Relaxed structures: TiNb2Mo3N6

Shear strain was applied to TiNb2Mo3N6 between [11-20] and [1-100]. The strain is the decrease of the right angle between them, in hundredths of a radian. Only the atoms relaxed in the strained cells.

TiNb2Mo3N6 (P3m1), +2.25% shear strain between [11-20] and [1-100], relaxed in r2SCAN (VASP):
12
Lattice="1.4701 2.5139 0 1.4139 -2.4814 0 0 0 -17.0348" pbc="T T T"
N 1.443 -0.816 -15.629
Mo 2.883 0.033 -14.219
N 1.432 0.848 -12.803
Nb 0.001 0 -11.335
N 1.456 -0.816 -9.874
Mo 0.001 0 -8.457
N 1.445 0.849 -7.011
Ti 0.002 0 -5.702
N 1.443 -0.816 -4.357
Nb 2.882 0.032 -2.895
N 1.435 0.849 -1.408
Mo 2.88 0.032 -0.003

TiNb2Mo3N6 (P3m1), +2.25% shear strain between [11-20] and [1-100], relaxed in PBEsol (VASP):
12
Lattice="1.4579 2.493 0 1.4022 -2.4608 0 0 0 -16.9522" pbc="T T T"
N 1.432 -0.81 -15.55
Mo 1.402 -2.461 -14.149
N 1.422 0.841 -12.744
Nb 0.002 0 -11.282
N 1.442 -0.809 -9.828
Mo 0.001 0 -8.419
N 1.432 0.842 -7.001
Ti 0.002 0 -5.672
N 1.431 -0.809 -4.321
Nb 2.858 0.032 -2.878
N 1.423 0.842 -1.394
Mo 2.856 0.032 0

TiNb2Mo3N6 (P3m1), +4.5% shear strain between [11-20] and [1-100], relaxed in r2SCAN (VASP):
12
Lattice="1.4982 2.5301 0 1.3858 -2.4652 0 0 0 -17.0348" pbc="T T T"
N 1.444 -0.801 -15.628
Mo 2.88 0.065 -14.218
N 1.426 0.864 -12.804
Nb 0.002 0 -11.335
N 1.465 -0.798 -9.873
Mo 0.002 0 -8.458
N 1.448 0.865 -7.011
Ti 0.005 0 -5.701
N 1.447 -0.799 -4.359
Nb 2.881 0.064 -2.894
N 1.427 0.864 -1.406
Mo 2.878 0.065 -0.004

TiNb2Mo3N6 (P3m1), +4.5% shear strain between [11-20] and [1-100], relaxed in PBEsol (VASP):
12
Lattice="1.4858 2.5091 0 1.3743 -2.4448 0 0 0 -16.9522" pbc="T T T"
N 1.434 -0.794 -15.549
Mo 2.858 0.065 -14.148
N 1.416 0.856 -12.745
Nb 0.003 0 -11.282
N 1.451 -0.792 -9.827
Mo 0.003 0 -8.419
N 1.433 0.858 -7.002
Ti 0.003 0 -5.672
N 1.433 -0.793 -4.323
Nb 2.856 0.064 -2.878
N 1.415 0.857 -1.392
Mo 2.854 0.065 -0.002

TiNb2Mo3N6 (P3m1), +6.75% shear strain between [11-20] and [1-100], relaxed in r2SCAN (VASP):
12
Lattice="1.5263 2.5463 0 1.3577 -2.449 0 0 0 -17.0348" pbc="T T T"
N 1.446 -0.784 -15.626
Mo 2.878 0.098 -14.217
N 1.421 0.879 -12.804
Nb 0.003 0 -11.336
N 1.472 -0.78 -9.871
Mo 0.004 0 -8.458
N 1.449 0.881 -7.013
Ti 0.007 0 -5.7
N 1.45 -0.783 -4.362
Nb 2.879 0.096 -2.894
N 1.417 0.877 -1.402
Mo 2.876 0.099 -0.006

TiNb2Mo3N6 (P3m1), +6.75% shear strain between [11-20] and [1-100], relaxed in PBEsol (VASP):
12
Lattice="1.5137 2.5252 0 1.3465 -2.4287 0 0 0 -16.9522" pbc="T T T"
N 1.436 -0.778 -15.547
Mo 2.857 0.097 -14.148
N 1.411 0.872 -12.745
Nb 0.005 0 -11.283
N 1.459 -0.774 -9.826
Mo 0.004 0 -8.42
N 1.432 0.874 -7.003
Ti 0.004 0 -5.671
N 1.436 -0.777 -4.325
Nb 2.854 0.096 -2.877
N 1.407 0.871 -1.39
Mo 2.853 0.098 -0.003
